Relaxed structures: Sc3Pd2Zn

In Sc3Pd2Zn, every Pd atom was replaced by Ni or Pt. Each began in the structure of Sc3Pd2Zn, and the atoms and the lattice relaxed within its symmetry.

Sc3Pd2Zn (P4/mmm), relaxed in optB88-vdW (VASP):
{"group": "P4/mmm", "cell": {"a": 3.338, "c": 9.743}, "sites": [["Pd", "2h", 0.5, 0.5, 0.1658], ["Sc", "1a", 0, 0, 0], ["Sc", "2g", 0, 0, 0.3304], ["Zn", "1d", 0.5, 0.5, 0.5]]}

Sc3Pd2Zn (P4/mmm), relaxed in TM (VASP):
{"group": "P4/mmm", "cell": {"a": 3.318, "c": 9.729}, "sites": [["Pd", "2h", 0.5, 0.5, 0.165], ["Sc", "1a", 0, 0, 0], ["Sc", "2g", 0, 0, 0.3306], ["Zn", "1d", 0.5, 0.5, 0.5]]}

Sc3Pd2Zn (P4/mmm), relaxed in HISS (our DFT code):
{"group": "P4/mmm", "cell": {"a": 3.339, "c": 9.835}, "sites": [["Pd", "2h", 0.5, 0.5, 0.1654], ["Sc", "1a", 0, 0, 0], ["Sc", "2g", 0, 0, 0.3265], ["Zn", "1d", 0.5, 0.5, 0.5]]}

Sc3Pd2Zn (P4/mmm), relaxed in HSE06 (our DFT code):
{"group": "P4/mmm", "cell": {"a": 3.343, "c": 9.824}, "sites": [["Pd", "2h", 0.5, 0.5, 0.1652], ["Sc", "1a", 0, 0, 0], ["Sc", "2g", 0, 0, 0.3263], ["Zn", "1d", 0.5, 0.5, 0.5]]}

Sc3Ni2Zn (P4/mmm), relaxed in optB88-vdW (VASP):
{"group": "P4/mmm", "cell": {"a": 3.205, "c": 9.672}, "sites": [["Ni", "2h", 0.5, 0.5, 0.1615], ["Sc", "1a", 0, 0, 0], ["Sc", "2g", 0, 0, 0.3171], ["Zn", "1d", 0.5, 0.5, 0.5]]}

Sc3Ni2Zn (P4/mmm), relaxed in TM (VASP):
{"group": "P4/mmm", "cell": {"a": 3.198, "c": 9.592}, "sites": [["Ni", "2h", 0.5, 0.5, 0.1619], ["Sc", "1a", 0, 0, 0], ["Sc", "2g", 0, 0, 0.3198], ["Zn", "1d", 0.5, 0.5, 0.5]]}

Sc3Ni2Zn (P4/mmm), relaxed in HISS (our DFT code):
{"group": "P4/mmm", "cell": {"a": 3.222, "c": 9.619}, "sites": [["Ni", "2h", 0.5, 0.5, 0.1604], ["Sc", "1a", 0, 0, 0], ["Sc", "2g", 0, 0, 0.317], ["Zn", "1d", 0.5, 0.5, 0.5]]}

Sc3Ni2Zn (P4/mmm), relaxed in HSE06 (our DFT code):
{"group": "P4/mmm", "cell": {"a": 3.226, "c": 9.639}, "sites": [["Ni", "2h", 0.5, 0.5, 0.1604], ["Sc", "1a", 0, 0, 0], ["Sc", "2g", 0, 0, 0.3167], ["Zn", "1d", 0.5, 0.5, 0.5]]}

Sc3Pt2Zn (P4/mmm), relaxed in optB88-vdW (VASP):
{"group": "P4/mmm", "cell": {"a": 3.344, "c": 9.668}, "sites": [["Pt", "2h", 0.5, 0.5, 0.1663], ["Sc", "1a", 0, 0, 0], ["Sc", "2g", 0, 0, 0.329], ["Zn", "1d", 0.5, 0.5, 0.5]]}

Sc3Pt2Zn (P4/mmm), relaxed in TM (VASP):
{"group": "P4/mmm", "cell": {"a": 3.319, "c": 9.633}, "sites": [["Pt", "2h", 0.5, 0.5, 0.1654], ["Sc", "1a", 0, 0, 0], ["Sc", "2g", 0, 0, 0.3294], ["Zn", "1d", 0.5, 0.5, 0.5]]}

Sc3Pt2Zn (P4/mmm), relaxed in HISS (our DFT code):
{"group": "P4/mmm", "cell": {"a": 3.331, "c": 9.736}, "sites": [["Pt", "2h", 0.5, 0.5, 0.1648], ["Sc", "1a", 0, 0, 0], ["Sc", "2g", 0, 0, 0.3252], ["Zn", "1d", 0.5, 0.5, 0.5]]}

Sc3Ni2Zn (P4/mmm), held on the lattice of Sc3Pd2Zn, relaxed in r2SCAN (our DFT code):
{"group": "P4/mmm", "cell": {"a": 3.328, "c": 9.772}, "sites": [["Ni", "2h", 0.5, 0.5, 0.1613], ["Sc", "1a", 0, 0, 0], ["Sc", "2g", 0, 0, 0.3169], ["Zn", "1d", 0.5, 0.5, 0.5]]}

Sc3Ni2Zn (P4/mmm), held on the lattice of Sc3Pd2Zn, relaxed in PBEsol (our DFT code):
{"group": "P4/mmm", "cell": {"a": 3.304, "c": 9.663}, "sites": [["Ni", "2h", 0.5, 0.5, 0.1615], ["Sc", "1a", 0, 0, 0], ["Sc", "2g", 0, 0, 0.3173], ["Zn", "1d", 0.5, 0.5, 0.5]]}

Sc3Ni2Zn (P4/mmm), held on the lattice of Sc3Pd2Zn, relaxed in optB88-vdW (VASP):
{"group": "P4/mmm", "cell": {"a": 3.338, "c": 9.744}, "sites": [["Ni", "2h", 0.5, 0.5, 0.1621], ["Sc", "1a", 0, 0, 0], ["Sc", "2g", 0, 0, 0.3171], ["Zn", "1d", 0.5, 0.5, 0.5]]}

Sc3Ni2Zn (P4/mmm), held on the lattice of Sc3Pd2Zn, relaxed in TM (VASP):
{"group": "P4/mmm", "cell": {"a": 3.318, "c": 9.729}, "sites": [["Ni", "2h", 0.5, 0.5, 0.1622], ["Sc", "1a", 0, 0, 0], ["Sc", "2g", 0, 0, 0.3188], ["Zn", "1d", 0.5, 0.5, 0.5]]}

Sc3Ni2Zn (P4/mmm), held on the lattice of Sc3Pd2Zn, relaxed in HISS (our DFT code):
{"group": "P4/mmm", "cell": {"a": 3.34, "c": 9.834}, "sites": [["Ni", "2h", 0.5, 0.5, 0.1612], ["Sc", "1a", 0, 0, 0], ["Sc", "2g", 0, 0, 0.3157], ["Zn", "1d", 0.5, 0.5, 0.5]]}

Sc3Ni2Zn (P4/mmm), held on the lattice of Sc3Pd2Zn, relaxed in HSE06 (our DFT code):
{"group": "P4/mmm", "cell": {"a": 3.343, "c": 9.826}, "sites": [["Ni", "2h", 0.5, 0.5, 0.1612], ["Sc", "1a", 0, 0, 0], ["Sc", "2g", 0, 0, 0.3155], ["Zn", "1d", 0.5, 0.5, 0.5]]}
